Relaxed structures: AlBN2

In AlBN2, every N atom was replaced by P or As. Each began in the structure of AlBN2, and the atoms and the lattice relaxed within its symmetry.

AlBP2 (Pmm2), unstable to distortion according to a learned potential, relaxed in r2SCAN+D3(BJ) (VASP):
{"group": "Pmm2", "cell": {"a": 3.47, "b": 7.276, "c": 12.598}, "sites": [["Al", "1b", 0, 0.5, 0.5259], ["Al", "1c", 0.5, 0, 0.2384], ["Al", "1c", 0.5, 0, 0.7405], ["Al", "1d", 0.5, 0.5, 0.2447], ["B", "1a", 0, 0, 0.4918], ["B", "1a", 0, 0, 0.9924], ["B", "1b", 0, 0.5, 0.9912], ["B", "1d", 0.5, 0.5, 0.7756], ["P", "1a", 0, 0, 0.3449], ["P", "1a", 0, 0, 0.8459], ["P", "1b", 0, 0.5, 0.1383], ["P", "1b", 0, 0.5, 0.7064], ["P", "1c", 0.5, 0, 0.06], ["P", "1c", 0.5, 0, 0.5604], ["P", "1d", 0.5, 0.5, 0.4208], ["P", "1d", 0.5, 0.5, 0.9226]]}

AlBP2 (Pmm2), unstable to distortion according to a learned potential, relaxed in rev-vdW-DF2 (VASP):
{"group": "Pmm2", "cell": {"a": 3.491, "b": 7.061, "c": 12.683}, "sites": [["Al", "1b", 0, 0.5, 0.527], ["Al", "1c", 0.5, 0, 0.2373], ["Al", "1c", 0.5, 0, 0.7397], ["Al", "1d", 0.5, 0.5, 0.2454], ["B", "1a", 0, 0, 0.4908], ["B", "1a", 0, 0, 0.9916], ["B", "1b", 0, 0.5, 0.9919], ["B", "1d", 0.5, 0.5, 0.7769], ["P", "1a", 0, 0, 0.3443], ["P", "1a", 0, 0, 0.8455], ["P", "1b", 0, 0.5, 0.1387], ["P", "1b", 0, 0.5, 0.7079], ["P", "1c", 0.5, 0, 0.0587], ["P", "1c", 0.5, 0, 0.5592], ["P", "1d", 0.5, 0.5, 0.4216], ["P", "1d", 0.5, 0.5, 0.9235]]}

AlBAs2 (Pmm2), unstable to distortion according to a learned potential, relaxed in r2SCAN+D3(BJ) (VASP):
{"group": "Pmm2", "cell": {"a": 3.634, "b": 7.424, "c": 13.105}, "sites": [["Al", "1b", 0, 0.5, 0.5225], ["Al", "1c", 0.5, 0, 0.2406], ["Al", "1c", 0.5, 0, 0.7425], ["Al", "1d", 0.5, 0.5, 0.2439], ["As", "1a", 0, 0, 0.345], ["As", "1a", 0, 0, 0.8459], ["As", "1b", 0, 0.5, 0.1396], ["As", "1b", 0, 0.5, 0.7025], ["As", "1c", 0.5, 0, 0.0627], ["As", "1c", 0.5, 0, 0.5631], ["As", "1d", 0.5, 0.5, 0.4194], ["As", "1d", 0.5, 0.5, 0.9215], ["B", "1a", 0, 0, 0.4932], ["B", "1a", 0, 0, 0.9938], ["B", "1b", 0, 0.5, 0.9911], ["B", "1d", 0.5, 0.5, 0.7728]]}

AlBAs2 (Pmm2), unstable to distortion according to a learned potential, relaxed in rev-vdW-DF2 (VASP):
{"group": "Pmm2", "cell": {"a": 3.669, "b": 7.205, "c": 13.24}, "sites": [["Al", "1b", 0, 0.5, 0.5238], ["Al", "1c", 0.5, 0, 0.2392], ["Al", "1c", 0.5, 0, 0.7416], ["Al", "1d", 0.5, 0.5, 0.2447], ["As", "1a", 0, 0, 0.3441], ["As", "1a", 0, 0, 0.8455], ["As", "1b", 0, 0.5, 0.1401], ["As", "1b", 0, 0.5, 0.7041], ["As", "1c", 0.5, 0, 0.0611], ["As", "1c", 0.5, 0, 0.5617], ["As", "1d", 0.5, 0.5, 0.4203], ["As", "1d", 0.5, 0.5, 0.9227], ["B", "1a", 0, 0, 0.492], ["B", "1a", 0, 0, 0.9929], ["B", "1b", 0, 0.5, 0.9919], ["B", "1d", 0.5, 0.5, 0.7743]]}
